Orthorhombic Mn2TlSb2 from first principles

The starting structure is that of Zn2TlSb2 (I4cm), with Zn replaced by Mn.

Method
VASP relaxed the atoms and the lattice in PBE, with PBE PAW potentials (Mn_pv, Sb, Tl_d), a 520 eV cutoff, Gaussian smearing of 0.1 eV and 5×5×5 k-points along the computed cell's own vectors. The spins are collinear and spin–orbit coupling is left out, so no moment has an orbital part. An atom's moment is the part within a sphere round it, so the atoms' moments needn't add up to the cell's. In a test, such moments on V to Ni lay typically 0.2 to 0.4 μB from measured ordered moments. In a test, a search of spin orders like the one below ended with antiparallel spins for three in four known antiferromagnets, and with parallel ones for seven in eight ferromagnets.

Computing times, on virtual CPUs of a shared Intel Xeon server
Method | k-points | Work | Runs | Total CPU time
PBE (VASP) | 5×5×5 | 1 cell of 10 atoms, relaxed | 18 | 4.3 h
A total includes any relaxation, mostly from another method's geometry, and further runs for band edges, spin states, other properties or references, whose cells and meshes can differ.

The PBE formation energy is against the pure elements, each relaxed by the same method, and has no fitted corrections. In a test on known compounds, such values lay typically 0.05 eV per atom from measured enthalpies, and over 0.18 in one case of ten.

Results
Net spin moment of the 10-atom cell: PBE gives 0.00 μB
Formation energy: PBE gives 0.197 eV/atom
Volume: PBE gives 25.01 Å³ per atom

In PBE the state given has antiparallel spins that cancel, and no gap or one of under 0.1 eV. Its spins started with sizes of 4 μB on Mn. The crystal was first relaxed from a start with parallel spins, and two other patterns of signs were then tried at that geometry. The lower lay 28 meV per atom of Mn below the first state, so it was relaxed in its turn and is the one given. The first had parallel spins, with a net moment of 15.63 μB for this cell. An order that wasn't tried may lie lower. The relaxation kept the symmetry of the atoms and their starting spins. Any distortions of under 0.02 Å were then averaged out. The crystal started in the space group I4cm and ended in Iba2. That change may belong to this one state at 0 K, and need not be seen in a sample.

As the formation energy is positive, the crystal is unstable against its elements in this method.

Structure
The crystal is orthorhombic (Iba2). Its 10-atom cell in fractional coordinates:
a, b, c = 6.906, 6.906, 6.906 Å; α, β, γ = 114.91°, 101.98°, 111.79°
Mn 0.4502 0.7103 0.4607
Mn 0.7495 0.2103 0.2601
Mn 0.2495 0.9894 0.5393
Mn 0.9502 0.4894 0.7399
Sb 0.8336 0.6784 0.4886
Sb 0.3336 0.845 0.1552
Sb 0.6898 0.1784 0.8448
Sb 0.1898 0.345 0.5114
Tl 0.2741 0.2741 0
Tl 0.7741 0.7741 0

Spin moments in μB, in the same order of atoms:
PBE: 3.52 3.52 −3.52 −3.52 0.00 0.00 0.00 0.00 0.00 0.00